Relaxed structures: InGaAl2O6

Biaxial strain was applied to InGaAl2O6 in the (010) plane. Positive strain is tensile. Indices refer to the conventional cell of the ordered crystal (Cm). The atoms and the rest of the lattice relaxed, so that the only stress is the imposed one.

InGaAl2O6 (Cm), -1.5% biaxial strain in the (010) plane, relaxed in PBEsol (VASP):
{"group": "Cm", "cell": {"a": 12.136, "b": 3.099, "c": 5.805, "beta": 103.33}, "sites": [["Al", "2a", 0.1535, 0.5, 0.3091], ["Al", "2a", 0.4146, 0.5, 0.2092], ["Ga", "2a", 0.1022, 0, 0.8046], ["In", "2a", 0.3447, 0, 0.6812], ["O", "2a", 0.0194, 0.5, 0.7525], ["O", "2a", 0.1572, 0, 0.1226], ["O", "2a", 0.1639, 0, 0.5406], ["O", "2a", 0.3211, 0.5, 0.4078], ["O", "2a", 0.3313, 0.5, 0.9181], ["O", "2a", 0.4922, 0, 0.2543]]}

InGaAl2O6 (Cm), -0.75% biaxial strain in the (010) plane, relaxed in PBEsol (VASP):
{"group": "Cm", "cell": {"a": 12.228, "b": 3.083, "c": 5.85, "beta": 103.33}, "sites": [["Al", "2a", 0.153, 0.5, 0.3097], ["Al", "2a", 0.4141, 0.5, 0.2089], ["Ga", "2a", 0.1024, 0, 0.8048], ["In", "2a", 0.3449, 0, 0.6802], ["O", "2a", 0.0191, 0.5, 0.7518], ["O", "2a", 0.1563, 0, 0.1223], ["O", "2a", 0.1646, 0, 0.5419], ["O", "2a", 0.3208, 0.5, 0.4065], ["O", "2a", 0.3324, 0.5, 0.9183], ["O", "2a", 0.4923, 0, 0.2555]]}

InGaAl2O6 (Cm), +0.75% biaxial strain in the (010) plane, relaxed in PBEsol (VASP):
{"group": "Cm", "cell": {"a": 12.413, "b": 3.055, "c": 5.938, "beta": 103.33}, "sites": [["Al", "2a", 0.1522, 0.5, 0.3105], ["Al", "2a", 0.4133, 0.5, 0.2085], ["Ga", "2a", 0.1025, 0, 0.8052], ["In", "2a", 0.3453, 0, 0.6786], ["O", "2a", 0.0185, 0.5, 0.7506], ["O", "2a", 0.1547, 0, 0.1217], ["O", "2a", 0.1657, 0, 0.5443], ["O", "2a", 0.3206, 0.5, 0.4046], ["O", "2a", 0.3348, 0.5, 0.9187], ["O", "2a", 0.4924, 0, 0.2574]]}

InGaAl2O6 (Cm), +1.5% biaxial strain in the (010) plane, relaxed in PBEsol (VASP):
{"group": "Cm", "cell": {"a": 12.506, "b": 3.043, "c": 5.982, "beta": 103.33}, "sites": [["Al", "2a", 0.1517, 0.5, 0.3108], ["Al", "2a", 0.413, 0.5, 0.2083], ["Ga", "2a", 0.1025, 0, 0.8053], ["In", "2a", 0.3454, 0, 0.6779], ["O", "2a", 0.0183, 0.5, 0.7501], ["O", "2a", 0.154, 0, 0.1215], ["O", "2a", 0.1661, 0, 0.5452], ["O", "2a", 0.3207, 0.5, 0.4038], ["O", "2a", 0.336, 0.5, 0.9189], ["O", "2a", 0.4924, 0, 0.2581]]}

InGaAl2O6 (Cm), +1.5% biaxial strain in the (010) plane, other dimensions held, relaxed in PBEsol (VASP):
{"group": "Cm", "cell": {"a": 12.506, "b": 3.069, "c": 5.982, "beta": 103.33}, "sites": [["Al", "2a", 0.0866, 0, 0.7915], ["Al", "2a", 0.3485, 0, 0.6895], ["Ga", "2a", 0.3983, 0.5, 0.195], ["In", "2a", 0.1547, 0.5, 0.3223], ["O", "2a", 0.0079, 0.5, 0.7415], ["O", "2a", 0.1626, 0, 0.0817], ["O", "2a", 0.1794, 0, 0.5962], ["O", "2a", 0.3339, 0.5, 0.4544], ["O", "2a", 0.3467, 0.5, 0.8783], ["O", "2a", 0.4814, 0, 0.2497]]}
